Relaxed structures from a DFT study of interstitial N in AlP (F-43m)

They can include metastable forms and reference structures, such as a clean host or a free molecule. Learned potentials proposed many of the starting structures, and made any amorphous part.

A periodic cell (Al64NP64, atomic moments summing to 0.5 μB), relaxed in r2SCAN:
129
Lattice="-10.9567 0 10.9567 0 10.9567 10.9567 -10.9567 10.9567 0" pbc="T T T"
Al -2.737 2.741 0.01
Al -5.473 2.733 2.742
Al -2.737 5.466 2.736
Al -5.476 8.206 2.733
Al -13.627 10.967 2.702
P -4.098 4.099 4.109
P -6.845 6.835 4.102
P -9.573 9.576 4.102
P -12.285 12.336 4.1
Al -5.245 0.113 5.353
Al -5.476 5.464 5.475
Al -0.023 5.462 5.48
Al -13.637 8.207 5.475
Al -8.206 8.207 5.477
Al -2.757 8.209 5.48
Al -10.926 10.958 5.473
Al -5.488 10.957 5.48
Al -13.635 13.725 5.468
P -6.848 4.093 6.841
P -9.577 6.836 6.842
P -12.287 9.584 6.847
P -4.123 6.838 6.853
P -6.847 9.582 6.852
P -9.572 12.33 6.856
P -14.964 12.376 6.856
P -12.319 15.072 6.871
Al -13.63 5.435 8.235
Al -8.213 5.463 8.216
Al -2.775 5.452 8.228
Al -10.93 8.208 8.224
Al -5.488 8.207 8.229
Al -0.073 8.186 8.249
Al -13.641 10.953 8.223
Al -8.206 10.957 8.226
Al -2.754 10.954 8.226
Al -16.457 13.646 8.198
Al -10.939 13.702 8.227
Al -5.477 13.7 8.226
Al -16.201 8.089 8.333
P -17.863 12.189 9.453
P -9.576 4.09 9.585
P -12.286 6.833 9.601
P -6.856 6.837 9.596
P -14.966 9.588 9.645
P -9.575 9.589 9.597
P -4.122 9.584 9.597
P -12.302 12.335 9.601
P -6.844 12.331 9.6
P -15.106 15.029 9.587
P -9.579 15.076 9.6
P -12.386 17.776 9.615
Al -16.459 10.931 10.914
Al -19.153 13.636 10.902
Al -16.429 5.475 10.955
Al -10.922 5.463 10.973
Al -13.636 8.199 10.993
Al -8.211 8.218 10.971
Al -2.773 8.208 10.982
Al -10.942 10.957 10.97
Al -5.477 10.957 10.971
Al -0.022 10.956 10.967
Al -13.709 13.685 10.955
Al -8.218 13.697 10.966
Al -16.447 16.42 10.971
Al -10.975 16.427 10.963
P -12.311 4.105 12.33
P -15.055 6.841 12.323
P -9.575 6.851 12.347
P -17.804 9.574 12.318
P -12.32 9.601 12.341
P -6.845 9.59 12.344
P -20.531 12.318 12.311
P -15.108 12.32 12.297
P -9.583 12.333 12.343
P -4.097 12.325 12.335
P -17.837 15.062 12.325
P -12.347 15.06 12.329
P -6.835 15.06 12.326
P -9.576 17.789 12.313
P -12.312 20.522 12.314
P -15.104 17.803 12.36
Al -10.981 8.208 13.689
Al -19.169 10.95 13.687
Al -8.223 10.946 13.709
Al -13.735 10.956 13.677
Al -21.876 13.703 13.687
Al -16.45 13.704 13.687
Al -10.978 13.691 13.698
Al -13.709 16.434 13.704
Al -8.214 16.421 13.69
Al -16.453 19.19 13.748
Al -10.938 19.161 13.683
Al -19.152 16.484 13.752
P -9.672 9.619 15.026
P -12.391 12.344 15.045
P -14.952 20.537 15.007
P -12.341 6.841 15.067
P -15.08 9.583 15.066
P -17.809 12.327 15.061
P -6.836 12.311 15.079
P -9.579 15.045 15.055
P -20.532 15.08 15.075
P -15.106 15.092 15.071
P -12.297 17.787 15.053
P -17.869 17.94 15.202
Al -11.028 10.979 16.411
Al -19.166 13.702 16.44
Al -13.732 13.712 16.434
Al -8.223 13.679 16.443
Al -10.94 16.415 16.429
Al -16.456 16.48 16.455
Al -8.45 8.348 16.571
P -12.354 9.584 17.807
P -15.077 12.327 17.81
P -9.671 12.361 17.771
P -12.314 15.047 17.791
P -17.801 15.075 17.813
P -14.954 17.74 17.803
P -20.631 17.764 17.843
N -18.821 20.548 17.817
P -17.168 20.49 17.754
Al -8.446 10.828 19.052
Al -10.978 13.699 19.182
Al -19.179 16.441 19.169
P -15.054 15.066 20.547
P -17.792 17.815 20.531
P -12.342 12.327 20.551
P -20.629 20.505 20.584
Al -19.179 19.177 21.902

A periodic cell (Al64NP64, charge +2, atomic moments summing to 0.5 μB), relaxed in r2SCAN:
129
Lattice="-10.9567 0 10.9567 0 10.9567 10.9567 -10.9567 10.9567 0" pbc="T T T"
Al -2.707 2.708 0.021
Al -10.808 10.825 0.15
Al -8.386 10.483 2.571
Al -5.466 8.131 2.749
Al -13.676 10.956 2.747
Al -5.466 2.728 2.755
Al -2.747 5.494 2.759
Al -0.105 3.011 2.929
P -4.09 4.101 4.119
P -6.836 6.797 4.121
P -12.285 12.34 4.104
P -9.662 9.425 4.174
Al -8.35 13.733 5.412
Al -8.202 2.728 5.491
Al -5.457 5.455 5.5
Al -8.207 8.131 5.491
Al -2.725 8.233 5.507
Al -10.96 10.931 5.483
Al -16.421 10.959 5.493
Al -13.685 13.698 5.495
Al -0.056 5.608 5.561
Al -5.16 10.668 5.798
P -12.336 9.572 6.84
P -9.593 12.317 6.825
P -6.838 4.101 6.866
P -9.601 6.825 6.865
P -4.103 6.861 6.854
P -6.884 9.584 6.851
P -15.053 12.33 6.861
P -12.323 15.082 6.855
Al -10.936 2.708 8.25
Al -8.197 5.495 8.209
Al -10.957 8.225 8.217
Al -5.45 8.233 8.233
Al -13.697 10.94 8.217
Al -19.167 10.956 8.237
Al -8.223 10.992 8.235
Al -16.419 13.698 8.229
Al -10.964 13.69 8.214
Al -5.489 13.681 8.239
Al -13.687 16.444 8.227
Al -8.213 16.36 8.18
Al -10.942 19.172 8.248
Al -2.621 10.953 8.336
P -9.603 4.158 9.583
P -12.334 6.862 9.579
P -6.85 6.899 9.568
P -15.074 9.572 9.578
P -9.592 9.61 9.574
P -4.08 9.596 9.61
P -17.81 12.34 9.628
P -12.337 12.321 9.577
P -6.837 12.317 9.606
P -9.584 15.036 9.581
P -15.059 15.082 9.591
P -12.312 17.797 9.602
Al -8.028 3.011 10.851
Al -5.396 5.608 10.901
Al -13.7 13.69 10.949
Al -8.193 19.042 10.9
Al -10.952 5.54 10.961
Al -13.697 8.225 10.956
Al -8.21 8.268 10.952
Al -16.431 10.931 10.953
Al -10.959 10.971 10.954
Al -5.459 10.957 10.979
Al -8.215 13.685 10.969
Al -10.958 16.398 10.956
Al -5.457 16.386 10.956
Al -13.666 19.172 10.972
P -12.33 4.158 12.311
P -15.048 6.825 12.313
P -9.596 6.915 12.318
P -17.74 9.426 12.252
P -12.34 9.61 12.322
P -6.835 9.6 12.339
P -15.089 12.317 12.32
P -9.582 12.319 12.332
P -4.087 12.323 12.344
P -12.332 15.036 12.33
P -6.832 15.042 12.333
P -17.73 15.288 12.299
P -9.585 17.756 12.329
N -20.505 11.427 12.367
P -15.023 17.835 12.359
P -12.312 20.5 12.38
P -20.054 12.942 12.816
Al -16.502 13.733 13.563
Al -8.209 5.617 13.705
Al -10.962 8.268 13.703
Al -13.679 10.992 13.691
Al -8.206 10.966 13.708
Al -10.945 13.685 13.699
Al -13.735 16.36 13.7
Al -8.214 16.391 13.7
Al -11.014 19.042 13.72
Al -16.409 19.205 13.71
P -18.476 12.559 14.394
P -15.064 9.584 15.029
P -12.347 6.899 15.064
P -9.575 9.6 15.079
P -12.308 12.317 15.076
P -6.833 12.323 15.081
P -15.135 14.976 15.062
P -9.581 15.042 15.081
P -20.572 15.288 15.141
P -12.378 17.706 15.097
P -17.773 17.853 15.098
P -15.038 20.558 15.086
Al -13.675 13.681 16.425
Al -16.442 16.41 16.428
Al -13.703 19.142 16.44
Al -10.935 10.957 16.455
Al -10.958 16.386 16.457
Al -19.161 19.205 16.461
P -17.808 14.976 17.736
P -12.304 9.596 17.834
P -9.57 12.323 17.826
P -12.324 15.024 17.837
P -20.511 17.835 17.847
P -15.068 17.768 17.803
P -17.784 20.558 17.832
P -14.983 12.329 17.889
Al -13.69 16.418 19.18
Al -16.431 19.142 19.168
P -15.033 15.024 20.547
P -17.774 17.706 20.493
P -20.491 20.5 20.559
P -12.171 12.289 20.699

A periodic cell (Al64NP64, charge -1), relaxed in r2SCAN:
129
Lattice="-10.9567 0 10.9567 0 10.9567 10.9567 -10.9567 10.9567 0" pbc="T T T"
Al -0.007 2.743 2.741
Al -8.224 10.962 2.738
Al -5.517 2.985 2.781
P -4.025 4.214 4.12
P -6.845 6.854 4.107
P -9.589 9.59 4.109
P -12.331 12.329 4.11
Al -8.034 2.808 5.3
Al -2.753 2.745 5.464
Al -5.458 5.5 5.493
Al -8.217 8.214 5.478
Al -10.961 10.956 5.477
Al -5.476 10.962 5.486
Al -8.221 13.694 5.482
Al -10.969 16.425 5.489
P -9.586 6.844 6.848
P -12.326 9.583 6.846
P -15.085 12.312 6.818
P -6.829 4.137 6.859
P -4.099 6.884 6.866
P -6.847 9.589 6.85
P -9.589 12.324 6.85
P -12.34 15.056 6.857
Al -5.487 2.736 8.197
Al -13.689 5.47 8.222
Al -8.217 5.463 8.214
Al -2.743 5.485 8.221
Al -10.953 8.216 8.214
Al -5.475 8.234 8.238
Al -0.006 8.229 8.225
Al -13.702 10.966 8.2
Al -8.216 10.955 8.222
Al -2.739 10.963 8.236
Al -10.96 13.694 8.221
Al -5.478 13.699 8.225
Al -8.228 16.425 8.231
P -9.596 4.107 9.589
P -6.843 6.828 9.573
P -12.325 6.854 9.586
P -15.066 9.596 9.577
P -9.585 9.583 9.586
P -4.115 9.61 9.615
P -17.808 12.327 9.575
P -12.326 12.32 9.586
P -6.848 12.328 9.591
P -15.062 15.052 9.577
P -9.597 15.056 9.6
P -12.331 17.811 9.593
Al -8.221 2.736 10.947
Al -16.427 5.527 10.922
Al -19.188 8.244 10.948
Al -13.687 8.24 10.949
Al -8.217 8.181 10.93
Al -16.439 10.962 10.948
Al -16.431 16.419 10.948
Al -10.96 5.471 10.952
Al -2.746 8.22 10.965
Al -10.941 10.965 10.961
Al -5.492 10.974 10.992
Al -0.018 10.962 10.959
Al -13.692 13.694 10.954
Al -8.204 13.701 10.969
Al -2.797 13.688 11.016
Al -10.959 16.442 10.962
P -6.859 15.166 12.244
P -12.332 4.114 12.327
P -9.592 6.838 12.323
P -15.054 6.878 12.315
P -6.846 9.523 12.286
P -17.807 9.598 12.326
P -12.315 9.596 12.327
P -20.551 12.332 12.326
P -15.063 12.325 12.324
P -9.56 12.313 12.342
P -17.805 15.057 12.323
P -12.315 15.052 12.324
P -15.06 17.783 12.322
P -9.605 17.84 12.318
P -12.353 20.566 12.334
P -4.208 12.375 12.427
Al -13.658 5.531 13.688
Al -16.434 8.225 13.696
Al -10.973 8.193 13.7
Al -8.286 10.789 13.659
Al -13.686 10.962 13.701
Al -2.774 10.974 13.711
Al -16.433 13.692 13.695
Al -10.935 13.692 13.706
Al -19.177 16.426 13.692
Al -13.686 16.419 13.693
Al -8.231 16.455 13.676
Al -16.432 19.149 13.694
Al -10.976 19.19 13.695
N -6.72 13.452 14.959
P -9.595 15.091 15.048
P -12.322 6.864 15.086
P -9.642 9.514 15.093
P -15.064 9.598 15.068
P -17.806 12.328 15.068
P -12.313 12.327 15.07
P -20.548 15.066 15.071
P -15.061 15.057 15.067
P -17.807 17.788 15.069
P -12.311 17.784 15.062
P -15.025 20.48 15.065
P -7.101 11.837 15.318
Al -13.684 13.692 16.439
Al -16.43 16.426 16.438
Al -10.95 16.418 16.435
Al -19.186 19.139 16.448
Al -13.668 19.137 16.436
Al -13.685 8.245 16.45
Al -10.91 10.999 16.464
Al -16.403 21.741 16.505
P -12.312 9.619 17.814
P -15.064 12.332 17.813
P -9.557 12.432 17.778
P -17.809 15.065 17.809
P -12.326 15.063 17.814
P -20.562 17.786 17.824
P -15.062 17.794 17.811
P -17.832 20.467 17.865
Al -8.245 10.998 19.131
Al -10.969 13.673 19.19
Al -16.438 19.148 19.195
P -15.066 15.07 20.55
P -17.824 17.818 20.542
P -20.553 20.574 20.532
P -12.368 12.344 20.587

A periodic cell (Al27NP27, charge -1), relaxed in r2SCAN:
55
Lattice="-8.2175 0 8.2175 0 8.2175 8.2175 -8.2175 8.2175 0" pbc="T T T"
Al -5.415 2.768 2.773
P -3.962 4.175 3.961
P -6.807 6.826 4.077
P -9.58 9.563 4.055
Al -2.751 2.772 5.385
Al -5.394 5.38 5.356
Al -8.209 8.191 5.426
Al -5.555 10.992 5.478
Al -8.227 13.734 5.532
Al -2.946 8.255 5.668
P -6.749 3.917 6.643
P -9.551 6.799 6.785
P -12.262 9.55 6.778
P -6.918 9.608 6.839
P -9.607 12.328 6.844
P -4.271 6.796 6.94
Al -8.155 5.221 7.913
Al -2.768 5.461 8.212
Al -10.885 8.23 8.182
Al -13.655 10.867 8.157
Al -2.788 10.909 8.215
Al -8.231 11.007 8.237
Al -8.205 16.408 8.221
Al -13.582 5.493 8.278
Al -5.656 8.19 8.257
P -9.486 3.982 9.432
P -6.947 6.538 9.387
P -12.118 6.829 9.613
P -14.992 9.518 9.58
P -4.174 9.537 9.562
P -9.63 9.686 9.596
P -12.352 12.282 9.554
P -6.802 12.339 9.588
P -9.593 15.039 9.573
N -8.361 6.811 10.262
Al -10.036 5.935 10.584
Al -5.501 5.421 10.894
Al -13.585 8.153 10.943
Al -2.758 8.197 10.921
Al -16.395 10.902 10.906
Al -8.198 13.68 10.942
Al -11.004 10.977 10.961
Al -8.524 8.338 11.207
P -6.819 9.523 12.267
P -9.579 12.301 12.311
P -15.128 12.357 12.305
P -12.348 15.021 12.273
P -12.376 9.622 12.365
P -9.744 6.943 12.67
Al -8.233 10.834 13.62
Al -10.962 13.676 13.661
Al -13.684 16.393 13.681
P -12.328 12.313 15.049
P -9.609 9.565 15.093
P -15.004 15.047 15.114

A periodic cell (Al27NP27, charge -1), relaxed in r2SCAN:
55
Lattice="-8.2175 0 8.2175 0 8.2175 8.2175 -8.2175 8.2175 0" pbc="T T T"
Al -2.724 0.127 2.739
Al -2.75 5.469 2.741
Al -8.239 10.934 2.745
Al -5.495 8.211 2.751
P -4.122 4.107 4.121
P -6.867 6.839 4.119
P -9.555 9.615 4.145
Al -8.241 2.746 5.51
Al -5.501 5.465 5.496
Al -8.27 8.154 5.519
Al -2.762 8.217 5.493
Al -5.512 10.933 5.522
Al -10.967 10.952 5.494
Al -8.248 13.666 5.483
Al -5.591 0.087 5.551
P -9.613 6.714 6.828
P -6.859 4.101 6.88
P -4.125 6.837 6.865
P -6.868 9.523 6.88
P -12.323 9.58 6.863
P -9.598 12.313 6.879
Al -10.967 2.771 8.218
Al -10.943 8.142 8.166
Al -13.717 10.894 8.193
Al -8.23 10.91 8.235
Al -10.997 13.659 8.24
Al -5.494 13.682 8.228
Al -8.277 16.386 8.248
Al -8.171 5.512 8.277
Al -5.478 8.189 8.274
P -12.332 12.199 9.519
P -9.579 4.115 9.597
P -12.342 6.844 9.592
P -9.585 9.505 9.579
P -15.101 9.553 9.583
P -4.118 9.638 9.567
P -6.878 12.323 9.592
P -9.661 15.042 9.637
P -6.73 6.792 9.727
Al -10.938 10.915 10.944
Al -8.192 8.18 10.98
Al -5.501 10.959 10.969
Al -13.626 13.448 11.021
Al -8.245 13.674 10.98
N -12.326 13.822 12.192
P -9.608 6.842 12.341
P -12.346 9.589 12.337
P -6.905 9.628 12.343
P -9.564 12.268 12.323
P -15.139 12.252 12.361
P -12.152 15.49 12.583
Al -11.094 13.588 13.548
P -9.608 9.58 15.09
P -12.359 12.314 15.097
P -15.113 15.041 15.083

A periodic cell (Al27NP27, atomic moments summing to 0.5 μB), relaxed in r2SCAN:
55
Lattice="-8.2175 0 8.2175 0 8.2175 8.2175 -8.2175 8.2175 0" pbc="T T T"
Al -8 5.577 2.601
Al -5.416 2.717 2.735
Al -8.219 10.931 2.732
P -4.075 4.094 4.117
P -6.777 6.871 4.122
P -9.583 9.559 4.104
Al -5.432 5.466 5.482
Al -13.663 8.186 5.488
Al -8.249 8.153 5.472
Al -10.933 10.933 5.488
Al -5.552 10.907 5.505
Al -8.213 13.686 5.485
Al -7.992 2.598 5.582
P -9.664 6.735 6.75
P -6.781 4.112 6.887
P -4.089 6.854 6.858
P -6.917 9.538 6.875
P -12.307 9.573 6.854
P -9.573 12.315 6.86
Al -13.662 5.478 8.204
Al -8.253 5.455 8.18
Al -10.92 8.207 8.221
Al -5.495 8.198 8.219
Al -0.005 8.206 8.211
Al -13.673 10.932 8.229
Al -10.949 13.677 8.216
Al -8.239 10.944 8.265
P -6.753 12.295 9.54
P -12.377 12.355 9.549
P -9.59 4.085 9.578
P -12.297 6.843 9.586
P -6.917 6.857 9.559
P -15.062 9.57 9.576
P -4.087 9.557 9.564
P -9.579 15.047 9.588
P -9.653 9.676 9.693
Al -5.539 5.487 10.925
Al -13.672 8.213 10.945
Al -10.935 5.465 10.958
Al -8.24 8.243 10.964
Al -10.953 16.411 10.956
Al -11.152 11.074 11.083
P -9.58 6.847 12.335
P -6.754 9.527 12.31
P -8.957 12.234 12.254
P -15.085 12.311 12.323
N -10.611 12.351 12.324
P -12.384 15.081 12.278
P -12.385 9.554 12.358
Al -11.166 13.569 13.585
Al -10.954 8.216 13.686
P -9.572 9.587 15.045
P -12.392 12.271 15.084
P -15.059 15.063 15.07
Al -10.953 10.944 16.415

A periodic cell (Al64NP64, atomic moments summing to 0.5 μB), relaxed in r2SCAN:
129
Lattice="-10.9567 0 10.9567 0 10.9567 10.9567 -10.9567 10.9567 0" pbc="T T T"
Al -5.433 2.741 2.742
Al -5.517 8.197 2.744
Al -13.673 10.952 2.744
Al -8.228 10.954 2.742
P -4.091 4.121 4.119
P -6.89 6.819 4.106
P -9.594 9.584 4.112
P -12.316 12.332 4.115
Al -5.495 5.474 5.472
Al -0.002 5.482 5.479
Al -13.666 8.21 5.489
Al -8.232 8.208 5.486
Al -2.756 8.213 5.48
Al -16.389 10.945 5.508
Al -5.516 10.95 5.497
Al -10.95 10.96 5.487
Al -13.685 13.701 5.485
Al -8.218 13.7 5.483
P -6.891 4.109 6.816
P -4.13 6.848 6.845
P -9.615 6.851 6.847
P -12.315 9.594 6.861
P -6.889 9.588 6.874
P -15.062 12.343 6.856
P -9.584 12.332 6.859
P -12.322 15.075 6.857
Al -5.516 2.746 8.194
Al -13.665 5.492 8.206
Al -8.233 5.488 8.206
Al -2.756 5.482 8.211
Al -5.494 8.22 8.218
Al -13.718 10.953 8.205
Al -10.961 13.691 8.222
Al -8.218 16.433 8.218
Al -10.934 8.271 8.268
Al -8.239 10.972 8.262
P -6.741 12.317 9.526
P -12.406 12.365 9.545
P -9.594 4.115 9.581
P -12.313 6.866 9.589
P -6.889 6.878 9.585
P -15.081 9.586 9.582
P -4.086 9.572 9.57
P -17.819 12.329 9.58
P -15.127 15.094 9.557
P -9.581 15.054 9.597
P -12.32 17.793 9.575
P -9.65 9.722 9.718
Al -7.991 13.808 10.826
Al -13.674 2.747 10.949
Al -16.387 5.51 10.943
Al -5.515 5.5 10.948
Al -13.766 13.727 10.925
Al -13.681 19.164 10.948
Al -8.228 2.744 10.952
Al -10.952 5.488 10.958
Al -13.717 8.208 10.95
Al -8.239 8.263 10.969
Al -16.452 10.955 10.952
Al -5.421 10.95 10.951
Al -10.962 16.427 10.961
Al -8.22 19.169 10.952
Al -11.181 11.096 11.09
P -12.317 4.118 12.329
P -15.061 6.861 12.34
P -9.587 6.863 12.329
P -6.742 9.527 12.316
P -17.818 9.585 12.325
P -20.547 12.328 12.325
P -15.09 12.329 12.324
P -8.958 12.259 12.261
P -4.074 12.329 12.326
N -10.605 12.35 12.333
P -17.818 15.072 12.324
P -12.409 15.107 12.288
P -6.759 15.117 12.333
P -15.058 17.794 12.309
P -9.588 17.795 12.32
P -12.317 20.538 12.321
P -12.407 9.554 12.36
Al -11.183 13.579 13.574
Al -13.685 5.487 13.7
Al -8.22 5.487 13.698
Al -10.964 8.226 13.687
Al -13.769 10.928 13.724
Al -21.908 13.701 13.698
Al -16.45 13.702 13.698
Al -13.717 16.447 13.699
Al -8.244 16.391 13.679
Al -16.378 19.139 13.71
Al -10.952 19.166 13.693
Al -7.993 10.825 13.808
P -9.653 14.94 14.936
P -9.582 9.6 15.05
P -12.322 6.86 15.071
P -15.126 9.56 15.09
P -17.817 12.327 15.067
P -12.41 12.293 15.1
P -6.763 12.334 15.115
P -20.542 15.073 15.069
P -15.08 15.072 15.069
P -17.801 17.811 15.066
P -12.316 17.794 15.061
P -15.033 20.537 15.076
Al -8.22 8.22 16.431
Al -10.964 10.964 16.423
Al -13.716 13.702 16.445
Al -8.246 13.682 16.39
Al -16.438 16.442 16.44
Al -10.937 16.387 16.383
P -12.32 9.578 17.789
P -15.057 12.311 17.789
P -9.591 12.324 17.791
P -17.8 15.069 17.807
P -12.315 15.066 17.789
P -20.54 17.804 17.802
P -15.055 17.808 17.804
P -17.803 20.544 17.799
Al -16.377 13.711 19.137
Al -10.957 8.214 19.168
Al -13.682 10.95 19.162
Al -8.222 10.955 19.165
Al -10.954 13.695 19.165
Al -16.439 19.17 19.168
P -12.319 12.324 20.535
P -15.032 15.081 20.532
P -17.802 17.803 20.541
P -20.544 20.54 20.537
Al -21.909 21.911 21.908

A periodic cell (Al27NP27, charge +2, atomic moments summing to 0.5 μB), relaxed in r2SCAN:
55
Lattice="-8.2175 0 8.2175 0 8.2175 8.2175 -8.2175 8.2175 0" pbc="T T T"
Al -2.709 2.735 0.027
Al -5.407 5.45 0.062
Al -2.737 5.449 2.737
Al -8.216 5.603 2.74
Al -2.727 0.073 2.771
Al -8.19 10.954 2.767
Al -5.541 2.945 2.866
P -6.817 6.899 4.138
P -9.565 9.615 4.149
P -4.074 4.182 4.201
Al -8.091 2.947 5.408
Al -10.895 5.452 5.544
Al -5.422 5.597 5.536
Al -8.188 8.246 5.507
Al -10.917 10.978 5.505
Al -5.449 10.953 5.506
Al -8.191 13.636 5.513
Al -13.421 7.95 5.753
P -6.757 4.181 6.883
P -9.556 6.871 6.877
P -4.051 6.949 6.905
P -12.285 9.614 6.888
P -6.83 9.614 6.882
P -9.581 12.341 6.901
Al -8.184 0.071 8.23
Al -8.221 5.452 8.217
Al -8.186 10.975 8.235
Al -10.927 13.753 8.247
Al -10.924 8.221 8.25
Al -5.454 8.285 8.262
Al -13.67 10.977 8.257
P -9.56 4.1 9.612
P -6.779 6.797 9.575
P -12.295 6.868 9.619
P -15.025 9.615 9.61
P -9.562 9.614 9.612
P -12.275 12.343 9.592
P -6.883 12.4 9.609
P -9.587 15.172 9.587
P -4.177 9.666 9.709
Al -8.425 7.95 10.755
Al -13.665 8.245 10.984
Al -10.94 10.976 10.986
Al -13.664 13.638 10.983
P -12.29 9.613 12.345
P -9.566 12.402 12.288
P -12.254 15.016 12.315
P -9.601 6.792 12.398
P -6.819 8.811 12.367
N -6.814 10.422 12.355
P -15.037 12.317 12.355
Al -10.91 8.284 13.721
P -9.461 9.665 14.995
P -12.294 12.318 15.094
P -15.075 15.013 15.141

A periodic cell (Al27NP27, charge +2, net moment 1 μB), relaxed in HSE06:
55
Lattice="-8.2175 0 8.2175 0 8.2175 8.2175 -8.2175 8.2175 0" pbc="T T T"
Al -8.061 8.077 0.156
Al -5.673 7.713 2.543
Al -2.78 5.41 2.728
Al -0.133 2.988 2.896
P -4.124 4.047 4.09
P -6.978 6.661 4.128
P -9.577 9.585 4.072
Al -5.486 5.41 5.434
Al -8.256 8.17 5.443
Al -5.644 10.952 5.369
Al -0.065 5.559 5.507
Al -10.963 10.926 5.468
Al -2.411 7.962 5.807
P -6.91 4.123 6.817
P -9.643 6.818 6.79
P -4.177 6.878 6.791
P -6.898 9.559 6.787
P -9.619 12.34 6.815
P -12.36 9.586 6.854
Al -5.32 2.988 8.081
Al -5.486 13.517 8.109
Al -8.247 5.521 8.186
Al -2.709 5.558 8.153
Al -10.992 8.17 8.177
Al -5.507 8.266 8.195
Al -8.267 10.927 8.167
Al -2.759 10.899 8.207
P -9.614 4.122 9.524
P -12.306 6.661 9.455
P -6.894 6.905 9.538
P -9.647 9.558 9.534
P -6.889 12.262 9.544
P -12.3 12.521 9.546
N -15.036 8.688 9.619
P -4.119 9.569 9.579
P -9.581 15.025 9.617
P -14.578 10.198 10.072
Al -11.065 10.952 10.787
Al -5.501 5.616 10.933
Al -2.74 8.21 10.934
Al -8.238 8.265 10.925
Al -5.508 10.926 10.925
Al -8.324 13.516 10.948
P -13.02 9.785 11.628
P -9.644 6.88 12.256
P -6.855 9.569 12.312
P -9.712 12.164 12.316
P -12.316 15.098 12.335
P -15.105 12.522 12.354
Al -5.5 8.211 13.692
Al -8.226 10.899 13.674
Al -10.998 13.634 13.652
P -12.335 12.166 14.939
P -15.034 15.026 15.07
P -9.424 9.549 15.228

A periodic cell (Al27NP27, charge +1), relaxed in HSE06:
55
Lattice="-8.2175 0 8.2175 0 8.2175 8.2175 -8.2175 8.2175 0" pbc="T T T"
Al -2.704 2.711 0.022
Al -5.419 5.461 0.041
Al -2.733 5.448 2.742
Al -8.218 5.586 2.732
Al -2.738 0.057 2.768
Al -8.191 10.95 2.761
Al -5.561 2.975 2.897
P -6.819 6.889 4.135
P -9.561 9.603 4.141
P -4.057 4.184 4.204
Al -8.072 2.982 5.367
Al -10.905 5.463 5.536
Al -5.419 5.585 5.54
Al -8.188 8.237 5.511
Al -5.444 10.948 5.514
Al -10.916 10.966 5.507
Al -8.195 13.631 5.515
Al -13.478 7.987 5.675
P -6.766 4.185 6.893
P -9.554 6.865 6.882
P -4.056 6.949 6.911
P -12.291 9.603 6.882
P -6.823 9.601 6.887
P -9.579 12.327 6.911
Al -8.183 0.058 8.207
Al -8.209 5.463 8.234
Al -13.674 10.968 8.249
Al -10.929 13.744 8.247
Al -10.923 8.221 8.252
Al -5.453 8.275 8.287
Al -8.179 10.963 8.251
P -9.565 4.092 9.604
P -6.789 6.797 9.589
P -12.296 6.861 9.615
P -15.031 9.601 9.607
P -9.553 9.597 9.625
P -12.275 12.329 9.59
P -6.868 12.406 9.595
P -9.585 15.168 9.58
P -4.186 9.678 9.727
Al -8.375 7.978 10.847
Al -13.663 8.236 10.981
Al -10.935 10.964 10.988
Al -13.661 13.638 10.981
N -6.827 10.521 12.338
P -9.587 12.412 12.29
P -12.246 15 12.317
P -9.619 6.763 12.396
P -6.824 8.912 12.379
P -12.292 9.602 12.351
P -15.034 12.305 12.355
Al -10.9 8.267 13.721
P -9.441 9.67 14.967
P -12.285 12.311 15.1
P -15.068 15.007 15.128

A periodic cell (Al27NP27, net moment 1 μB), relaxed in HSE06:
55
Lattice="-8.2175 0 8.2175 0 8.2175 8.2175 -8.2175 8.2175 0" pbc="T T T"
Al -8.211 8.208 0.028
Al -2.562 0.099 2.613
Al -8.168 5.437 2.761
Al -2.76 5.455 2.764
Al -5.484 8.205 2.764
Al -8.228 10.938 2.755
P -4.127 4.085 4.134
P -6.833 6.827 4.139
P -9.557 9.598 4.154
Al -8.179 2.685 5.529
Al -5.481 5.448 5.52
Al -8.199 8.194 5.509
Al -2.753 8.202 5.514
Al -11.023 10.888 5.505
Al -5.501 10.939 5.497
Al -8.323 13.637 5.546
Al -10.731 5.325 5.578
P -12.432 9.47 6.785
P -6.832 4.077 6.9
P -9.542 6.842 6.923
P -4.117 6.829 6.886
P -6.859 9.582 6.889
P -9.697 12.272 6.909
Al -11.02 8.189 8.207
Al -5.491 8.194 8.241
Al -8.263 10.934 8.244
Al -2.759 10.955 8.218
Al -5.491 13.683 8.22
Al -8.204 5.441 8.267
Al -13.66 10.94 8.269
Al -11.011 13.677 8.305
P -9.609 4.088 9.609
P -12.352 6.822 9.609
P -6.905 6.873 9.597
P -15.062 9.582 9.611
P -9.677 9.585 9.581
P -4.121 9.585 9.595
P -6.837 12.286 9.582
P -9.518 15.021 9.579
P -12.415 12.416 9.746
Al -8.298 8.228 10.953
Al -5.492 10.932 10.986
Al -10.997 10.969 10.99
Al -5.703 5.591 11.158
P -11.717 14.902 12.188
P -6.903 9.579 12.31
P -9.486 12.225 12.334
P -9.619 6.832 12.353
P -12.34 9.575 12.361
P -15.168 12.274 12.4
N -13.342 14.994 12.479
Al -5.699 8.071 13.633
P -12.329 12.333 15.05
P -9.595 9.572 15.099
P -15.165 15.002 15.122
